Relaxed structures: MgTiZn2

The outermost plane of Mg on both faces of a (110) film of MgTiZn2 was replaced by Al, Ag or Cd. The film has 16 atoms in its cell. They relaxed, at the in-plane lattice that an earlier step gave it.

A (110) film of MgTiZn2, about 9 Å thick, relaxed in PBEsol:
16
Lattice="4.4533 0 0 0 6.2979 0 0 0 19.6801" pbc="T T F"
Mg 2.227 3.149 6.247
Zn 0 1.471 6.43
Zn 0 4.827 6.43
Ti 2.227 0 6.698
Zn 2.227 1.642 8.71
Ti 0 3.149 8.716
Zn 2.227 4.656 8.71
Mg 0 0 8.756
Mg 2.227 3.149 10.924
Ti 2.227 0 10.964
Zn 0 1.507 10.97
Zn 0 4.791 10.97
Ti 0 3.149 12.982
Zn 2.227 1.678 13.25
Zn 2.227 4.62 13.25
Mg 0 0 13.433

A (110) film of MgTiZn2, about 9 Å thick, relaxed in r2SCAN:
16
Lattice="4.4533 0 0 0 6.2979 0 0 0 19.6801" pbc="T T F"
Mg 2.227 3.149 6.233
Zn 0 1.472 6.386
Zn 0 4.826 6.386
Ti 2.227 0 6.692
Mg 0 0 8.749
Zn 2.227 1.634 8.719
Ti 0 3.149 8.671
Zn 2.227 4.664 8.719
Mg 2.227 3.149 10.931
Ti 2.227 0 11.009
Zn 0 1.515 10.961
Zn 0 4.783 10.961
Ti 0 3.149 12.988
Zn 2.227 1.677 13.294
Zn 2.227 4.621 13.294
Mg 0 0 13.448

A (110) film of MgTiZn2, about 9 Å thick, with Al for the outermost Mg, relaxed in PBEsol:
16
Lattice="4.4533 0 0 0 6.2979 0 0 0 20.1825" pbc="T T F"
Zn 0 1.609 6.624
Zn 0 4.689 6.624
Al 2.227 3.149 6.745
Ti 2.227 0 6.903
Mg 0 0 8.925
Zn 2.227 1.641 9
Ti 0 3.149 9.022
Zn 2.227 4.657 9
Ti 2.227 0 11.161
Zn 0 1.508 11.183
Zn 0 4.79 11.183
Mg 2.227 3.149 11.258
Ti 0 3.149 13.279
Al 0 0 13.438
Zn 2.227 1.54 13.559
Zn 2.227 4.758 13.559

A (110) film of MgTiZn2, about 9 Å thick, with Al for the outermost Mg, relaxed in r2SCAN:
16
Lattice="4.4533 0 0 0 6.2979 0 0 0 20.1825" pbc="T T F"
Zn 0 1.609 6.57
Zn 0 4.689 6.57
Al 2.227 3.149 6.737
Ti 2.227 0 6.889
Mg 0 0 8.919
Zn 2.227 1.626 9.012
Ti 0 3.149 8.967
Zn 2.227 4.672 9.012
Ti 2.227 0 11.215
Zn 0 1.523 11.17
Zn 0 4.775 11.17
Mg 2.227 3.149 11.264
Ti 0 3.149 13.294
Al 0 0 13.445
Zn 2.227 1.54 13.612
Zn 2.227 4.758 13.612

A (110) film of MgTiZn2, about 9 Å thick, with Ag for the outermost Mg, spin-polarized, relaxed in PBEsol:
16
Lattice="4.4533 0 0 0 6.2979 0 0 0 20.1825" pbc="T T F"
Zn 0 1.575 6.623
Zn 0 4.723 6.623
Ti 2.227 0 6.928
Ag 2.227 3.149 6.92
Ti 0 3.149 8.835
Mg 0 0 8.951
Zn 2.227 1.548 9.078
Zn 2.227 4.75 9.078
Zn 0 1.601 11.104
Zn 0 4.697 11.104
Mg 2.227 3.149 11.231
Ti 2.227 0 11.347
Ag 0 0 13.262
Ti 0 3.149 13.255
Zn 2.227 1.574 13.559
Zn 2.227 4.724 13.559

A (110) film of MgTiZn2, about 9 Å thick, with Ag for the outermost Mg, spin-polarized, relaxed in r2SCAN (doubtful):
16
Lattice="4.4533 0 0 0 6.2979 0 0 0 20.1825" pbc="T T F"
Zn 0 1.567 6.493
Zn 0 4.731 6.493
Ti 2.227 0 6.872
Ag 2.227 3.149 6.864
Ti 0 3.149 8.672
Mg 0 0 8.903
Zn 2.227 1.531 9.15
Zn 2.227 4.767 9.15
Zn 0 1.618 11.032
Zn 0 4.68 11.032
Mg 2.227 3.149 11.279
Ti 2.227 0 11.51
Ag 0 0 13.318
Ti 0 3.149 13.31
Zn 2.227 1.582 13.69
Zn 2.227 4.716 13.69

A (110) film of MgTiZn2, about 9 Å thick, with Cd for the outermost Mg, relaxed in PBEsol:
16
Lattice="4.4533 0 0 0 6.2979 0 0 0 20.1825" pbc="T T F"
Zn 0 1.519 6.613
Cd 2.227 3.149 6.552
Zn 0 4.779 6.613
Ti 2.227 0 6.943
Mg 0 0 8.956
Zn 2.227 1.653 8.979
Ti 0 3.149 9.023
Zn 2.227 4.645 8.979
Ti 2.227 0 11.16
Zn 0 1.496 11.203
Mg 2.227 3.149 11.226
Zn 0 4.802 11.203
Ti 0 3.149 13.239
Cd 0 0 13.63
Zn 2.227 1.63 13.57
Zn 2.227 4.668 13.57

A (110) film of MgTiZn2, about 9 Å thick, with Cd for the outermost Mg, relaxed in r2SCAN:
16
Lattice="4.4533 0 0 0 6.2979 0 0 0 20.1825" pbc="T T F"
Cd 2.227 3.149 6.474
Zn 0 1.518 6.585
Zn 0 4.78 6.585
Ti 2.227 0 6.924
Mg 0 0 8.956
Zn 2.227 1.656 8.963
Ti 0 3.149 9.01
Zn 2.227 4.642 8.963
Ti 2.227 0 11.172
Zn 0 1.493 11.22
Mg 2.227 3.149 11.226
Zn 0 4.805 11.22
Ti 0 3.149 13.258
Zn 2.227 1.631 13.598
Zn 2.227 4.667 13.598
Cd 0 0 13.709
